Relaxed structures: HfTiNb2Ge2

Films of HfTiNb2Ge2 with (100) faces were cut to different thicknesses. Each has the bulk's composition, and bare surfaces. The in-plane lattice was held at the bulk's, and all atoms relaxed.

HfTiNb2Ge2 (I4mm), relaxed in PBEsol (Quantum ESPRESSO):
{"group": "I4mm", "cell": {"a": 3.778, "c": 14.456}, "sites": [["Ge", "2a", 0, 0, 0.1836], ["Ge", "2a", 0, 0, 0.4622], ["Hf", "2a", 0, 0, 0.9997], ["Nb", "4b", 0, 0.5, 0.3215], ["Ti", "2a", 0, 0, 0.6476]]}

The (100) surface of HfTiNb2Ge2 (I4mm), 3.8 Å film, relaxed in r2SCAN (VASP):
12
Lattice="3.8109 0 0 0 14.5443 0 0 0 14.8905" pbc="T T F"
Ge 1.905 0.564 6.377
Nb 0 2.616 6.434
Ge 1.905 4.565 6.425
Hf 1.905 7.349 6.644
Nb 0 9.71 6.581
Ti 1.905 12.483 6.986
Ti 0 5.211 7.904
Hf 0 0.077 8.247
Nb 1.905 2.438 8.31
Ge 0 7.836 8.513
Nb 1.905 9.888 8.456
Ge 0 11.837 8.466

The (100) surface of HfTiNb2Ge2 (I4mm), 3.8 Å film, relaxed in PBEsol (Quantum ESPRESSO):
12
Lattice="3.7779 0 0 0 14.4557 0 0 0 14.8905" pbc="T T F"
Ge 1.889 0.56 6.33
Nb 0 2.597 6.379
Ge 1.889 4.534 6.377
Nb 0 9.665 6.635
Hf 1.889 7.319 6.676
Ti 1.889 12.386 7.002
Ti 0 5.159 7.889
Hf 0 0.092 8.214
Nb 1.889 2.437 8.256
Nb 1.889 9.825 8.511
Ge 0 11.762 8.513
Ge 0 7.788 8.561

The (100) surface of HfTiNb2Ge2 (I4mm), 5.7 Å film, relaxed in r2SCAN (VASP):
18
Lattice="3.8109 0 0 0 14.5443 0 0 0 16.781" pbc="T T F"
Ge 1.905 0.58 6.409
Nb 0 2.595 6.449
Ge 1.905 4.595 6.486
Nb 0 9.785 6.484
Hf 1.905 7.338 6.602
Ti 1.905 12.468 6.843
Nb 1.905 2.584 8.391
Ti 0 5.147 8.391
Ge 0 7.813 8.391
Nb 1.905 9.827 8.391
Ge 0 11.795 8.391
Hf 0 14.523 8.391
Ti 1.905 12.468 9.938
Hf 1.905 7.338 10.18
Nb 0 2.595 10.332
Ge 1.905 4.595 10.295
Nb 0 9.785 10.297
Ge 1.905 0.58 10.372

The (100) surface of HfTiNb2Ge2 (I4mm), 5.7 Å film, relaxed in PBEsol (Quantum ESPRESSO):
18
Lattice="3.7779 0 0 0 14.4557 0 0 0 16.781" pbc="T T F"
Ge 1.889 0.578 6.416
Nb 0 2.582 6.469
Ge 1.889 4.566 6.5
Nb 0 9.729 6.49
Hf 1.889 7.298 6.607
Ti 1.889 12.382 6.859
Nb 1.889 2.569 8.391
Ti 0 5.131 8.391
Ge 0 7.772 8.391
Nb 1.889 9.768 8.391
Ge 0 11.71 8.391
Hf 0 14.421 8.391
Ti 1.889 12.382 9.922
Hf 1.889 7.298 10.174
Nb 0 2.582 10.312
Ge 1.889 4.566 10.281
Nb 0 9.729 10.291
Ge 1.889 0.578 10.365

The (100) surface of HfTiNb2Ge2 (I4mm), 7.6 Å film, relaxed in r2SCAN (VASP):
24
Lattice="3.8109 0 0 0 14.5443 0 0 0 18.6715" pbc="T T F"
Ge 1.905 0.553 6.3
Nb 0 2.604 6.305
Ge 1.905 4.628 6.44
Nb 0 9.799 6.534
Hf 1.905 7.356 6.623
Ti 1.905 12.441 6.873
Nb 1.905 2.566 8.213
Hf 0 14.539 8.29
Ti 0 5.14 8.355
Nb 1.905 9.851 8.434
Ge 0 7.821 8.47
Ge 0 11.825 8.505
Ge 1.905 0.548 10.202
Nb 0 2.579 10.238
Ge 1.905 4.553 10.166
Ti 1.905 12.412 10.317
Hf 1.905 7.266 10.381
Nb 0 9.838 10.458
Ti 0 5.169 11.798
Hf 0 0.084 12.048
Nb 1.905 2.527 12.137
Ge 0 11.9 12.232
Ge 0 7.825 12.371
Nb 1.905 9.876 12.367

The (100) surface of HfTiNb2Ge2 (I4mm), 7.6 Å film, relaxed in PBEsol (Quantum ESPRESSO):
24
Lattice="3.7779 0 0 0 14.4557 0 0 0 18.6715" pbc="T T F"
Ge 1.889 0.546 6.287
Nb 0 2.587 6.298
Ge 1.889 4.597 6.426
Nb 0 9.752 6.596
Hf 1.889 7.317 6.663
Ti 1.889 12.343 6.914
Nb 1.889 2.551 8.202
Ti 0 5.115 8.329
Hf 0 14.446 8.271
Ge 0 7.777 8.506
Nb 1.889 9.792 8.47
Ge 0 11.755 8.553
Ge 1.889 4.527 10.118
Ge 1.889 0.549 10.165
Nb 0 2.564 10.201
Ti 1.889 12.343 10.342
Hf 1.889 7.218 10.401
Nb 0 9.779 10.469
Ti 0 5.115 11.758
Hf 0 0.089 12.009
Nb 1.889 2.524 12.075
Ge 0 11.825 12.246
Ge 0 7.774 12.384
Nb 1.889 9.814 12.373
